Relaxed structures: TiCr2

Biaxial strain was applied to TiCr2 in the (0001) plane. Positive strain is tensile. The atoms and the rest of the lattice relaxed, so that the only stress is the imposed one.

TiCr2 (P63/mmc), relaxed in MS1 (VASP):
{"group": "P6_3/mmc", "cell": {"a": 4.84, "c": 7.735}, "sites": [["Cr", "2a", 0, 0, 0], ["Cr", "6h", 0.1697, 0.3393, 0.75], ["Ti", "4f", "1/3", "2/3", 0.0598]]}

TiCr2 (P63/mmc), relaxed in HISS (our DFT code):
{"group": "P6_3/mmc", "cell": {"a": 4.811, "c": 7.67}, "sites": [["Cr", "2a", 0, 0, 0], ["Cr", "6h", 0.1697, 0.3394, 0.75], ["Ti", "4f", "1/3", "2/3", 0.0596]]}

TiCr2 (P63/mmc), -1% biaxial strain in the (0001) plane, relaxed in r2SCAN (our DFT code):
{"group": "P6_3/mmc", "cell": {"a": 4.806, "c": 7.866}, "sites": [["Cr", "2a", 0, 0, 0], ["Cr", "6h", 0.17, 0.3401, 0.75], ["Ti", "4f", "1/3", "2/3", 0.0605]]}

TiCr2 (P63/mmc), -1% biaxial strain in the (0001) plane, relaxed in PBEsol (our DFT code):
{"group": "P6_3/mmc", "cell": {"a": 4.779, "c": 7.805}, "sites": [["Cr", "2a", 0, 0, 0], ["Cr", "6h", 0.17, 0.34, 0.75], ["Ti", "4f", "1/3", "2/3", 0.0605]]}

TiCr2 (P63/mmc), -1% biaxial strain in the (0001) plane, relaxed in MS1 (VASP):
{"group": "P6_3/mmc", "cell": {"a": 4.792, "c": 7.816}, "sites": [["Cr", "2a", 0, 0, 0], ["Cr", "6h", 0.1698, 0.3396, 0.75], ["Ti", "4f", "1/3", "2/3", 0.0605]]}

TiCr2 (P63/mmc), -1% biaxial strain in the (0001) plane, relaxed in r2SCAN+rVV10 (our DFT code):
{"group": "P6_3/mmc", "cell": {"a": 4.797, "c": 7.844}, "sites": [["Cr", "2a", 0, 0, 0], ["Cr", "6h", 0.17, 0.34, 0.75], ["Ti", "4f", "1/3", "2/3", 0.0606]]}

TiCr2 (P63/mmc), -1% biaxial strain in the (0001) plane, relaxed in HSE06 (our DFT code):
{"group": "P6_3/mmc", "cell": {"a": 4.778, "c": 7.801}, "sites": [["Cr", "2a", 0, 0, 0], ["Cr", "6h", 0.1701, 0.3402, 0.75], ["Ti", "4f", "1/3", "2/3", 0.0602]]}

TiCr2 (P63/mmc), -1% biaxial strain in the (0001) plane, relaxed in HISS (our DFT code):
{"group": "P6_3/mmc", "cell": {"a": 4.763, "c": 7.752}, "sites": [["Cr", "2a", 0, 0, 0], ["Cr", "6h", 0.17, 0.34, 0.75], ["Ti", "4f", "1/3", "2/3", 0.06]]}

TiCr2 (P63/mmc), -2% biaxial strain in the (0001) plane, relaxed in r2SCAN (our DFT code):
{"group": "P6_3/mmc", "cell": {"a": 4.758, "c": 7.954}, "sites": [["Cr", "2a", 0, 0, 0], ["Cr", "6h", 0.1701, 0.3402, 0.75], ["Ti", "4f", "1/3", "2/3", 0.0607]]}

TiCr2 (P63/mmc), -2% biaxial strain in the (0001) plane, relaxed in PBEsol (our DFT code):
{"group": "P6_3/mmc", "cell": {"a": 4.731, "c": 7.893}, "sites": [["Cr", "2a", 0, 0, 0], ["Cr", "6h", 0.17, 0.3401, 0.75], ["Ti", "4f", "1/3", "2/3", 0.0607]]}

TiCr2 (P63/mmc), -2% biaxial strain in the (0001) plane, relaxed in MS1 (VASP):
{"group": "P6_3/mmc", "cell": {"a": 4.743, "c": 7.901}, "sites": [["Cr", "2a", 0, 0, 0], ["Cr", "6h", 0.1699, 0.3399, 0.75], ["Ti", "4f", "1/3", "2/3", 0.0607]]}

TiCr2 (P63/mmc), -2% biaxial strain in the (0001) plane, relaxed in r2SCAN+rVV10 (our DFT code):
{"group": "P6_3/mmc", "cell": {"a": 4.748, "c": 7.932}, "sites": [["Cr", "2a", 0, 0, 0], ["Cr", "6h", 0.1701, 0.3402, 0.75], ["Ti", "4f", "1/3", "2/3", 0.0607]]}

TiCr2 (P63/mmc), -2% biaxial strain in the (0001) plane, relaxed in HSE06 (our DFT code):
{"group": "P6_3/mmc", "cell": {"a": 4.73, "c": 7.887}, "sites": [["Cr", "2a", 0, 0, 0], ["Cr", "6h", 0.1703, 0.3405, 0.75], ["Ti", "4f", "1/3", "2/3", 0.0604]]}

TiCr2 (P63/mmc), -2% biaxial strain in the (0001) plane, relaxed in HISS (our DFT code):
{"group": "P6_3/mmc", "cell": {"a": 4.715, "c": 7.839}, "sites": [["Cr", "2a", 0, 0, 0], ["Cr", "6h", 0.1702, 0.3404, 0.75], ["Ti", "4f", "1/3", "2/3", 0.0601]]}

TiCr2 (P63/mmc), -3% biaxial strain in the (0001) plane, relaxed in r2SCAN (our DFT code):
{"group": "P6_3/mmc", "cell": {"a": 4.709, "c": 8.054}, "sites": [["Cr", "2a", 0, 0, 0], ["Cr", "6h", 0.1701, 0.3403, 0.75], ["Ti", "4f", "1/3", "2/3", 0.0609]]}

TiCr2 (P63/mmc), -3% biaxial strain in the (0001) plane, relaxed in PBEsol (our DFT code):
{"group": "P6_3/mmc", "cell": {"a": 4.682, "c": 7.995}, "sites": [["Cr", "2a", 0, 0, 0], ["Cr", "6h", 0.1701, 0.3401, 0.75], ["Ti", "4f", "1/3", "2/3", 0.0609]]}

TiCr2 (P63/mmc), -3% biaxial strain in the (0001) plane, relaxed in MS1 (VASP):
{"group": "P6_3/mmc", "cell": {"a": 4.695, "c": 8.0}, "sites": [["Cr", "2a", 0, 0, 0], ["Cr", "6h", 0.17, 0.34, 0.75], ["Ti", "4f", "1/3", "2/3", 0.0608]]}

TiCr2 (P63/mmc), -3% biaxial strain in the (0001) plane, relaxed in r2SCAN+rVV10 (our DFT code):
{"group": "P6_3/mmc", "cell": {"a": 4.7, "c": 8.032}, "sites": [["Cr", "2a", 0, 0, 0], ["Cr", "6h", 0.1701, 0.3402, 0.75], ["Ti", "4f", "1/3", "2/3", 0.0609]]}

TiCr2 (P63/mmc), -3% biaxial strain in the (0001) plane, relaxed in HSE06 (our DFT code):
{"group": "P6_3/mmc", "cell": {"a": 4.681, "c": 7.983}, "sites": [["Cr", "2a", 0, 0, 0], ["Cr", "6h", 0.1704, 0.3407, 0.75], ["Ti", "4f", "1/3", "2/3", 0.0607]]}

TiCr2 (P63/mmc), -3% biaxial strain in the (0001) plane, relaxed in HISS (our DFT code):
{"group": "P6_3/mmc", "cell": {"a": 4.667, "c": 7.932}, "sites": [["Cr", "2a", 0, 0, 0], ["Cr", "6h", 0.1704, 0.3407, 0.75], ["Ti", "4f", "1/3", "2/3", 0.0603]]}

TiCr2 (P63/mmc), -3% biaxial strain in the (0001) plane, other dimensions held, relaxed in r2SCAN (our DFT code):
{"group": "P6_3/mmc", "cell": {"a": 4.709, "c": 7.786}, "sites": [["Cr", "2a", 0, 0, 0], ["Cr", "6h", 0.1701, 0.3403, 0.75], ["Ti", "4f", "1/3", "2/3", 0.0605]]}

TiCr2 (P63/mmc), -3% biaxial strain in the (0001) plane, other dimensions held, relaxed in PBEsol (our DFT code):
{"group": "P6_3/mmc", "cell": {"a": 4.682, "c": 7.724}, "sites": [["Cr", "2a", 0, 0, 0], ["Cr", "6h", 0.1701, 0.3402, 0.75], ["Ti", "4f", "1/3", "2/3", 0.0605]]}

TiCr2 (P63/mmc), -3% biaxial strain in the (0001) plane, other dimensions held, relaxed in MS1 (VASP):
{"group": "P6_3/mmc", "cell": {"a": 4.695, "c": 7.734}, "sites": [["Cr", "2a", 0, 0, 0], ["Cr", "6h", 0.17, 0.34, 0.75], ["Ti", "4f", "1/3", "2/3", 0.0607]]}

TiCr2 (P63/mmc), -3% biaxial strain in the (0001) plane, other dimensions held, relaxed in r2SCAN+rVV10 (our DFT code):
{"group": "P6_3/mmc", "cell": {"a": 4.7, "c": 7.762}, "sites": [["Cr", "2a", 0, 0, 0], ["Cr", "6h", 0.1701, 0.3402, 0.75], ["Ti", "4f", "1/3", "2/3", 0.0606]]}

TiCr2 (P63/mmc), -3% biaxial strain in the (0001) plane, other dimensions held, relaxed in HSE06 (our DFT code):
{"group": "P6_3/mmc", "cell": {"a": 4.681, "c": 7.721}, "sites": [["Cr", "2a", 0, 0, 0], ["Cr", "6h", 0.1702, 0.3404, 0.75], ["Ti", "4f", "1/3", "2/3", 0.0603]]}

TiCr2 (P63/mmc), -3% biaxial strain in the (0001) plane, other dimensions held, relaxed in HISS (our DFT code):
{"group": "P6_3/mmc", "cell": {"a": 4.667, "c": 7.669}, "sites": [["Cr", "2a", 0, 0, 0], ["Cr", "6h", 0.1701, 0.3403, 0.75], ["Ti", "4f", "1/3", "2/3", 0.06]]}
